Relaxed structures: Ti3FeIr2

Films of Ti3FeIr2 with (110) faces were cut to different thicknesses. Each has the bulk's composition, and bare surfaces. Indices refer to the conventional cell of the ordered crystal (P4/mmm). The in-plane lattice was held at the bulk's, and all atoms relaxed.

Ti3FeIr2 (P4/mmm), relaxed in r2SCAN+rVV10:
{"group": "P4/mmm", "cell": {"a": 2.93, "c": 9.826}, "sites": [["Fe", "1d", 0.5, 0.5, 0.5], ["Ir", "2h", 0.5, 0.5, 0.1824], ["Ti", "1a", 0, 0, 0], ["Ti", "2g", 0, 0, 0.3491]]}

The (110) surface of Ti3FeIr2 (P4/mmm), 4.1 Å film, spin-polarized, relaxed in r2SCAN:
12
Lattice="9.8531 0 0 0 4.1547 0 0 0 15.0607" pbc="T T F"
Ti 0 2.077 6.31
Ti 3.086 2.077 6.399
Ti 6.767 2.077 6.399
Ir 1.553 0 6.591
Ir 8.3 0 6.591
Fe 4.927 0 6.928
Fe 4.927 2.077 8.133
Ir 1.553 2.077 8.47
Ir 8.3 2.077 8.47
Ti 3.086 0 8.661
Ti 6.767 0 8.661
Ti 0 0 8.751

The (110) surface of Ti3FeIr2 (P4/mmm), 4.1 Å film, spin-polarized, relaxed in PBEsol:
12
Lattice="9.8156 0 0 0 4.1214 0 0 0 15.0607" pbc="T T F"
Ti 0 2.061 6.339
Ti 3.131 2.061 6.419
Ti 6.685 2.061 6.419
Ir 1.56 0 6.597
Ir 8.256 0 6.597
Fe 4.908 0 6.997
Fe 4.908 2.061 8.064
Ir 1.56 2.061 8.464
Ir 8.256 2.061 8.464
Ti 3.131 0 8.642
Ti 6.685 0 8.642
Ti 0 0 8.721

The (110) surface of Ti3FeIr2 (P4/mmm), 4.1 Å film, spin-polarized, relaxed in r2SCAN+rVV10:
12
Lattice="9.8264 0 0 0 4.1432 0 0 0 15.0607" pbc="T T F"
Ti 0 2.072 6.305
Ti 3.082 2.072 6.392
Ti 6.744 2.072 6.392
Ir 1.55 0 6.593
Ir 8.276 0 6.593
Fe 4.913 0 6.925
Fe 4.913 2.072 8.136
Ir 1.55 2.072 8.468
Ir 8.276 2.072 8.468
Ti 3.082 0 8.668
Ti 6.744 0 8.668
Ti 0 0 8.756

The (110) surface of Ti3FeIr2 (P4/mmm), 6.2 Å film, spin-polarized, relaxed in r2SCAN:
18
Lattice="9.8531 0 0 0 4.1547 0 0 0 17.1214" pbc="T T F"
Ti 0 2.077 6.16
Ti 3.094 2.077 6.329
Ti 6.759 2.077 6.329
Ir 1.587 0 6.536
Ir 8.266 0 6.536
Fe 4.927 0 6.831
Ti 0 0 8.561
Ti 3.188 0 8.561
Ti 6.665 0 8.561
Ir 1.537 2.077 8.561
Fe 4.927 2.077 8.561
Ir 8.316 2.077 8.561
Fe 4.927 0 10.29
Ir 1.587 0 10.585
Ir 8.266 0 10.585
Ti 3.094 2.077 10.793
Ti 6.759 2.077 10.793
Ti 0 2.077 10.961

The (110) surface of Ti3FeIr2 (P4/mmm), 6.2 Å film, spin-polarized, relaxed in PBEsol:
18
Lattice="9.8156 0 0 0 4.1214 0 0 0 17.1214" pbc="T T F"
Ti 0 2.061 6.269
Ti 3.294 2.061 6.4
Ti 6.522 2.061 6.4
Ir 1.654 0 6.596
Ir 8.161 0 6.596
Fe 4.908 0 6.701
Ti 0 0 8.561
Ti 3.391 0 8.561
Ti 6.425 0 8.561
Ir 1.62 2.061 8.561
Fe 4.908 2.061 8.561
Ir 8.196 2.061 8.561
Fe 4.908 0 10.42
Ir 1.654 0 10.525
Ir 8.161 0 10.525
Ti 3.294 2.061 10.722
Ti 6.522 2.061 10.722
Ti 0 2.061 10.852

The (110) surface of Ti3FeIr2 (P4/mmm), 6.2 Å film, spin-polarized, relaxed in r2SCAN+rVV10:
18
Lattice="9.8264 0 0 0 4.1432 0 0 0 17.1214" pbc="T T F"
Ti 0 2.072 6.163
Ti 3.095 2.072 6.324
Ti 6.731 2.072 6.324
Ir 1.586 0 6.541
Ir 8.24 0 6.541
Fe 4.913 0 6.824
Ti 0 0 8.561
Ti 3.187 0 8.561
Ti 6.64 0 8.561
Ir 1.536 2.072 8.561
Fe 4.913 2.072 8.561
Ir 8.291 2.072 8.561
Fe 4.913 0 10.297
Ir 1.586 0 10.58
Ir 8.24 0 10.58
Ti 3.095 2.072 10.797
Ti 6.731 2.072 10.797
Ti 0 2.072 10.958

The (110) surface of Ti3FeIr2 (P4/mmm), 8.2 Å film, spin-polarized, relaxed in r2SCAN (doubtful):
24
Lattice="9.8531 0 0 0 4.1547 0 0 0 19.1821" pbc="T T F"
Ti 0 2.077 6.147
Ti 3.179 2.077 6.297
Ti 6.674 2.077 6.297
Ir 1.626 0 6.533
Ir 8.227 0 6.533
Fe 4.927 0 6.602
Ti 0 0 8.467
Ti 3.328 0 8.513
Ti 6.525 0 8.513
Ir 1.594 2.077 8.531
Fe 4.927 2.077 8.466
Ir 8.259 2.077 8.531
Ir 1.594 0 10.651
Fe 4.927 0 10.716
Ir 8.259 0 10.651
Ti 0 2.077 10.715
Ti 3.328 2.077 10.669
Ti 6.525 2.077 10.669
Ir 1.626 2.077 12.649
Fe 4.927 2.077 12.58
Ir 8.227 2.077 12.649
Ti 3.179 0 12.885
Ti 6.674 0 12.885
Ti 0 0 13.035

The (110) surface of Ti3FeIr2 (P4/mmm), 8.2 Å film, spin-polarized, relaxed in PBEsol:
24
Lattice="9.8156 0 0 0 4.1214 0 0 0 19.1821" pbc="T T F"
Ti 0 2.061 6.259
Ti 3.319 2.061 6.37
Ti 6.497 2.061 6.37
Ir 1.66 0 6.594
Ir 8.156 0 6.594
Fe 4.908 0 6.706
Ti 0 0 8.5
Ti 3.421 0 8.522
Ti 6.395 0 8.522
Fe 4.908 2.061 8.535
Ir 1.673 2.061 8.552
Ir 8.142 2.061 8.552
Ir 1.673 0 10.63
Fe 4.908 0 10.647
Ir 8.142 0 10.63
Ti 0 2.061 10.682
Ti 3.421 2.061 10.66
Ti 6.395 2.061 10.66
Fe 4.908 2.061 12.476
Ir 1.66 2.061 12.588
Ir 8.156 2.061 12.588
Ti 3.319 0 12.813
Ti 6.497 0 12.813
Ti 0 0 12.923

The (110) surface of Ti3FeIr2 (P4/mmm), 8.2 Å film, spin-polarized, relaxed in r2SCAN+rVV10 (doubtful):
24
Lattice="9.8264 0 0 0 4.1432 0 0 0 19.1821" pbc="T T F"
Ti 0 2.072 6.154
Ti 3.184 2.072 6.299
Ti 6.643 2.072 6.299
Ir 1.624 0 6.541
Ir 8.202 0 6.541
Fe 4.913 0 6.613
Ti 0 0 8.471
Ti 3.321 0 8.517
Ti 6.505 0 8.517
Ir 1.593 2.072 8.535
Fe 4.913 2.072 8.468
Ir 8.234 2.072 8.535
Ir 1.593 0 10.647
Ir 8.234 0 10.647
Fe 4.913 0 10.714
Ti 0 2.072 10.711
Ti 3.321 2.072 10.665
Ti 6.505 2.072 10.665
Ir 1.624 2.072 12.641
Fe 4.913 2.072 12.569
Ir 8.202 2.072 12.641
Ti 3.184 0 12.883
Ti 6.643 0 12.883
Ti 0 0 13.028

The (110) surface of Ti3FeIr2 (P4/mmm), 10.3 Å film, relaxed in r2SCAN:
30
Lattice="9.8531 0 0 0 4.1547 0 0 0 21.2427" pbc="T T F"
Ti 0 2.077 6.284
Ti 3.31 2.077 6.312
Ti 6.544 2.077 6.312
Ir 1.656 0 6.59
Ir 8.197 0 6.59
Fe 4.927 0 6.657
Ti 0 0 8.538
Ti 3.446 0 8.469
Ti 6.407 0 8.469
Fe 4.927 2.077 8.523
Ir 1.795 2.077 8.575
Ir 8.058 2.077 8.575
Ir 1.772 0 10.621
Fe 4.927 0 10.621
Ir 8.081 0 10.621
Ti 0 2.077 10.621
Ti 3.452 2.077 10.621
Ti 6.401 2.077 10.621
Ti 0 0 12.705
Ir 1.795 2.077 12.668
Fe 4.927 2.077 12.72
Ir 8.058 2.077 12.668
Ti 3.446 0 12.773
Ti 6.407 0 12.773
Fe 4.927 0 14.586
Ir 1.656 0 14.653
Ir 8.197 0 14.653
Ti 3.31 2.077 14.931
Ti 6.544 2.077 14.931
Ti 0 2.077 14.958

The (110) surface of Ti3FeIr2 (P4/mmm), 10.3 Å film, relaxed in PBEsol:
30
Lattice="9.8156 0 0 0 4.1214 0 0 0 21.2427" pbc="T T F"
Ti 0 2.061 6.351
Ti 3.321 2.061 6.355
Ti 6.495 2.061 6.355
Ir 1.654 0 6.616
Ir 8.162 0 6.616
Fe 4.908 0 6.685
Ti 3.439 0 8.495
Ti 6.377 0 8.495
Fe 4.908 2.061 8.539
Ti 0 0 8.568
Ir 1.771 2.061 8.578
Ir 8.045 2.061 8.578
Ir 1.766 0 10.621
Fe 4.908 0 10.621
Ir 8.05 0 10.621
Ti 0 2.061 10.621
Ti 3.448 2.061 10.621
Ti 6.368 2.061 10.621
Ti 0 0 12.675
Ti 3.439 0 12.748
Ti 6.377 0 12.748
Ir 1.771 2.061 12.664
Fe 4.908 2.061 12.704
Ir 8.045 2.061 12.664
Ir 1.654 0 14.626
Fe 4.908 0 14.557
Ir 8.162 0 14.626
Ti 0 2.061 14.892
Ti 3.321 2.061 14.888
Ti 6.495 2.061 14.888

The (110) surface of Ti3FeIr2 (P4/mmm), 10.3 Å film, relaxed in r2SCAN+rVV10:
30
Lattice="9.8264 0 0 0 4.1432 0 0 0 21.2427" pbc="T T F"
Ti 0 2.072 6.286
Ti 3.304 2.072 6.315
Ti 6.522 2.072 6.315
Ir 1.652 0 6.599
Ir 8.174 0 6.599
Fe 4.913 0 6.663
Ti 0 0 8.544
Ti 3.436 0 8.476
Ti 6.39 0 8.476
Fe 4.913 2.072 8.529
Ir 1.784 2.072 8.58
Ir 8.043 2.072 8.58
Ir 1.768 0 10.621
Fe 4.913 0 10.621
Ir 8.059 0 10.621
Ti 0 2.072 10.621
Ti 3.444 2.072 10.621
Ti 6.383 2.072 10.621
Ti 0 0 12.699
Ir 1.784 2.072 12.663
Fe 4.913 2.072 12.714
Ir 8.043 2.072 12.663
Ti 3.436 0 12.767
Ti 6.39 0 12.767
Ir 1.652 0 14.644
Fe 4.913 0 14.58
Ir 8.174 0 14.644
Ti 3.304 2.072 14.928
Ti 6.522 2.072 14.928
Ti 0 2.072 14.957
